Relaxed structures: Mg2TiGeO6

One point defect at a time was put into Mg2TiGeO6: Ge-on-Mg antisite (site 1 of 2); Mg-on-Ti antisite; Mg-on-Ge antisite. The perfect cell has 40 atoms. Its lattice was held, and the atoms relaxed.

A neutral Ge-on-Mg antisite (site 1 of 2) in Mg2TiGeO6 (R3), 40-atom cell, relaxed in PBE (VASP):
{"group": "R3", "cell": {"a": 10.125, "c": 13.921}, "sites": [["Ge", "3a", 0, 0, 0.6352], ["Ge", "3a", 0, 0, 0.8535], ["Ge", "9b", 0.0035, 0.5034, 0.8492], ["Mg", "3a", 0, 0, 0.3551], ["Mg", "9b", 0.1664, 0.3339, 0.9738], ["Mg", "9b", 0.1671, 0.8315, 0.6884], ["O", "9b", 0.0046, 0.6876, 0.5811], ["O", "9b", 0.0071, 0.1995, 0.5793], ["O", "9b", 0.0131, 0.158, 0.2453], ["O", "9b", 0.0207, 0.3406, 0.0868], ["O", "9b", 0.0214, 0.8415, 0.0884], ["O", "9b", 0.1548, 0.1511, 0.7604], ["O", "9b", 0.1605, 0.6804, 0.0905], ["O", "9b", 0.1727, 0.0208, 0.914], ["Ti", "3a", 0, 0, 0.1465], ["Ti", "9b", 0.1651, 0.334, 0.4794]]}

A neutral Mg-on-Ti antisite in Mg2TiGeO6 (R3), 40-atom cell, spin-polarized, relaxed in PBE (VASP):
{"group": "R3", "cell": {"a": 10.125, "c": 13.921}, "sites": [["Ge", "3a", 0, 0, 0.851], ["Ge", "9b", 0.0046, 0.5026, 0.8498], ["Mg", "3a", 0, 0, 0.1473], ["Mg", "3a", 0, 0, 0.3502], ["Mg", "3a", 0, 0, 0.6409], ["Mg", "9b", 0.003, 0.5031, 0.6424], ["Mg", "9b", 0.1657, 0.832, 0.6895], ["O", "9b", 0.0052, 0.1867, 0.5784], ["O", "9b", 0.0069, 0.6892, 0.5795], ["O", "9b", 0.0111, 0.1646, 0.2491], ["O", "9b", 0.0193, 0.3396, 0.0888], ["O", "9b", 0.0229, 0.8314, 0.0899], ["O", "9b", 0.1539, 0.1445, 0.7557], ["O", "9b", 0.1603, 0.6755, 0.0874], ["O", "9b", 0.1725, 0.021, 0.914], ["Ti", "9b", 0.0024, 0.501, 0.1456]]}
